Relaxed structures: In3Ga2As3Sb2

One point defect at a time was put into In3Ga2As3Sb2: In vacancy (next to 1 As and 3 Sb); As-on-In antisite (next to 1 As and 3 Sb); In-on-Sb antisite (next to 4 In). The perfect cell has 30 atoms. Its lattice was held, and the atoms relaxed.

In3Ga2As3Sb2 (Cm), relaxed in r2SCAN (VASP):
{"group": "Cm", "cell": {"a": 7.498, "b": 4.329, "c": 17.897, "beta": 98.03}, "sites": [["As", "2a", 0.0954, 0.5, 0.7865], ["As", "2a", 0.3027, 0.5, 0.4085], ["As", "2a", 0.4032, 0, 0.2092], ["Ga", "2a", 0.0494, 0.5, 0.6479], ["Ga", "2a", 0.1491, 0, 0.4476], ["In", "2a", 0.2532, 0.5, 0.2593], ["In", "2a", 0.3538, 0, 0.0613], ["In", "2a", 0.4452, 0.5, 0.836], ["Sb", "2a", 0.1995, 0, 0.598], ["Sb", "2a", 0.4986, 0.5, 0.9957]]}

In3Ga2As3Sb2 (Cm), relaxed in PBEsol (VASP):
{"group": "Cm", "cell": {"a": 7.473, "b": 4.314, "c": 17.824, "beta": 98.03}, "sites": [["As", "2a", 0.0955, 0.5, 0.7866], ["As", "2a", 0.3028, 0.5, 0.4089], ["As", "2a", 0.4033, 0, 0.2095], ["Ga", "2a", 0.0494, 0.5, 0.6476], ["Ga", "2a", 0.1489, 0, 0.4473], ["In", "2a", 0.2532, 0.5, 0.2594], ["In", "2a", 0.3538, 0, 0.0617], ["In", "2a", 0.4452, 0.5, 0.8359], ["Sb", "2a", 0.1996, 0, 0.5977], ["Sb", "2a", 0.4983, 0.5, 0.9955]]}

A neutral In vacancy (next to 1 As and 3 Sb) in In3Ga2As3Sb2 (Cm), 30-atom cell, spin-polarized, relaxed in r2SCAN (VASP):
29
Lattice="6.4933 -3.7489 0 6.4933 3.7489 0 -2.1644 1.2496 17.7217" pbc="T T T"
In -0.024 0.014 2.748
In 4.335 -0.031 2.757
In 8.687 0.01 2.757
As 2.145 -1.238 3.709
As 6.519 -1.241 3.714
As 4.334 2.473 3.714
Ga 2.155 -1.244 6.174
Ga 6.508 -1.246 6.176
Ga 4.333 2.485 6.176
Sb 4.331 -2.5 7.105
Sb 6.494 1.247 7.138
Sb 2.167 1.25 7.138
Ga 4.325 -2.497 9.827
Ga 2.163 1.248 9.845
Ga 6.494 1.251 9.845
As 0.003 -0.002 10.535
As 4.323 -0.005 10.538
As 8.659 0.008 10.538
In 0.052 -0.03 13.241
In 4.271 -0.032 13.247
In 8.657 0.066 13.247
As 6.492 -1.251 14.084
As 4.329 2.501 14.084
As 2.159 -1.246 14.266
In 6.49 -1.246 16.764
In 4.324 2.501 16.764
Sb 3.815 -2.203 17.639
Sb 2.174 0.684 17.644
Sb 6.988 1.524 17.644

A neutral In vacancy (next to 1 As and 3 Sb) in In3Ga2As3Sb2 (Cm), 30-atom cell, spin-polarized, relaxed in PBEsol (VASP) (doubtful):
29
Lattice="6.4717 -3.7364 0 6.4717 3.7364 0 -2.1572 1.2455 17.6494" pbc="T T T"
In -0.032 0.019 2.713
In 4.313 -0.035 2.718
In 8.659 0.019 2.718
As 2.128 -1.229 3.684
As 6.498 -1.231 3.68
As 4.316 2.461 3.68
Ga 2.139 -1.235 6.147
Ga 6.486 -1.236 6.139
Ga 4.313 2.474 6.139
Sb 4.315 -2.492 7.074
Sb 2.156 1.25 7.121
Sb 6.467 1.244 7.121
Ga 4.315 -2.491 9.796
Ga 2.159 1.243 9.822
Ga 6.475 1.245 9.822
As 0.007 -0.004 10.511
As 4.31 -0.009 10.513
As 8.635 0.008 10.513
In 0.096 -0.055 13.206
In 4.217 -0.061 13.21
In 8.633 0.115 13.21
As 6.475 -1.247 14.004
As 4.317 2.489 14.004
As 2.153 -1.243 14.363
In 6.472 -1.242 16.664
In 4.312 2.489 16.664
Sb 3.757 -2.169 17.543
Sb 2.163 0.612 17.551
Sb 7.023 1.557 17.551

A neutral As-on-In antisite (next to 1 As and 3 Sb) in In3Ga2As3Sb2 (Cm), 30-atom cell, spin-polarized, relaxed in r2SCAN (VASP):
30
Lattice="6.4933 -3.7489 0 6.4933 3.7489 0 -2.1644 1.2496 17.7217" pbc="T T T"
Sb 6.437 -3.716 0.122
Sb 4.334 -0.072 0.099
Sb 8.723 0.032 0.099
In 4.342 -0.017 2.94
In 8.679 -0.003 2.94
In 0.007 -0.004 2.959
As 2.177 -1.257 3.798
As 6.51 -1.251 3.799
As 4.339 2.485 3.799
Ga 2.169 -1.252 6.252
Ga 6.493 -1.249 6.26
Ga 4.328 2.499 6.26
Sb 4.327 -2.498 7.129
Sb 2.163 1.247 7.123
Sb 6.494 1.252 7.123
Ga 4.326 -2.497 9.789
Ga 2.166 1.248 9.784
Ga 6.495 1.249 9.784
As -0.01 0.006 10.447
As 4.337 0.005 10.456
As 8.657 -0.01 10.456
In -0.005 0.003 13.087
In 4.3 0.002 13.096
In 8.642 0.024 13.096
As 2.141 -1.236 13.943
As 6.476 -1.242 13.99
As 4.314 2.51 13.99
In 6.491 -1.257 16.614
In 4.334 2.505 16.614
As 2.173 -1.255 16.687

A neutral As-on-In antisite (next to 1 As and 3 Sb) in In3Ga2As3Sb2 (Cm), 30-atom cell, spin-polarized, relaxed in PBEsol (VASP):
30
Lattice="6.4717 -3.7364 0 6.4717 3.7364 0 -2.1572 1.2455 17.6494" pbc="T T T"
Sb 6.414 -3.703 0.121
Sb 4.316 -0.067 0.096
Sb 8.687 0.032 0.096
In 0.004 -0.002 2.944
In 4.326 -0.021 2.921
In 8.653 0 2.921
As 2.167 -1.251 3.781
As 6.491 -1.244 3.779
As 4.323 2.473 3.779
Ga 2.161 -1.248 6.231
Ga 6.47 -1.243 6.236
Ga 4.312 2.492 6.236
Sb 4.312 -2.49 7.102
Sb 2.153 1.245 7.096
Sb 6.47 1.249 7.096
Ga 4.316 -2.492 9.754
Ga 2.163 1.243 9.75
Ga 6.476 1.242 9.75
As -0.003 0.001 10.401
As 4.324 0.001 10.411
As 8.633 -0.009 10.411
In -0.003 0.002 13.034
In 4.287 0 13.044
In 8.615 0.023 13.044
As 2.135 -1.233 13.919
As 6.456 -1.238 13.927
As 4.301 2.501 13.927
In 6.465 -1.252 16.545
In 4.317 2.5 16.545
As 2.163 -1.249 16.605

A neutral In-on-Sb antisite (next to 4 In) in In3Ga2As3Sb2 (Cm), 30-atom cell, spin-polarized, relaxed in r2SCAN (VASP):
30
Lattice="6.4933 -3.7489 0 6.4933 3.7489 0 -2.1644 1.2496 17.7217" pbc="T T T"
Sb 4.322 -0.002 0.053
Sb 8.656 0.007 0.053
In 0.009 -0.005 0.301
In 4.329 0.001 2.93
In 8.657 0 2.93
In 0 0 3.007
As 2.177 -1.257 3.831
As 6.493 -1.235 3.831
As 4.316 2.493 3.831
Ga 2.181 -1.259 6.273
Ga 6.492 -1.226 6.274
Ga 4.307 2.489 6.274
Sb 4.34 -2.505 7.136
Sb 2.149 1.243 7.139
Sb 6.491 1.266 7.139
Ga 4.337 -2.504 9.782
Ga 2.162 1.246 9.786
Ga 6.495 1.254 9.786
As 4.332 -0.003 10.449
As 8.662 -0.001 10.449
As 0.002 -0.001 10.467
In -0.016 0.009 13.095
In 4.33 -0.021 13.078
In 8.676 0.01 13.078
As 2.154 -1.244 13.962
As 6.508 -1.239 13.96
As 4.327 2.481 13.96
In 2.27 -1.311 16.563
In 6.389 -1.298 16.56
In 4.319 2.614 16.56

A neutral In-on-Sb antisite (next to 4 In) in In3Ga2As3Sb2 (Cm), 30-atom cell, spin-polarized, relaxed in PBEsol (VASP):
30
Lattice="6.4717 -3.7364 0 6.4717 3.7364 0 -2.1572 1.2455 17.6494" pbc="T T T"
Sb 4.302 -0.003 0.045
Sb 8.625 0.012 0.045
In 0.013 -0.008 0.325
In 4.314 0.001 2.9
In 8.627 0 2.9
In 0.001 0 3.019
As 2.175 -1.256 3.812
As 6.47 -1.226 3.81
As 4.297 2.483 3.81
Ga 2.18 -1.259 6.25
Ga 6.472 -1.218 6.249
Ga 4.291 2.477 6.249
Sb 4.331 -2.5 7.107
Sb 2.14 1.236 7.109
Sb 6.471 1.265 7.109
Ga 4.324 -2.496 9.747
Ga 2.153 1.242 9.749
Ga 6.473 1.251 9.749
As 0.003 -0.002 10.421
As 4.317 -0.002 10.397
As 8.632 -0.001 10.397
In -0.018 0.01 13.045
In 4.315 -0.024 13.023
In 8.65 0.011 13.023
As 2.146 -1.239 13.908
As 6.488 -1.233 13.904
As 4.312 2.47 13.904
In 2.279 -1.316 16.502
In 6.352 -1.296 16.498
In 4.299 2.62 16.498
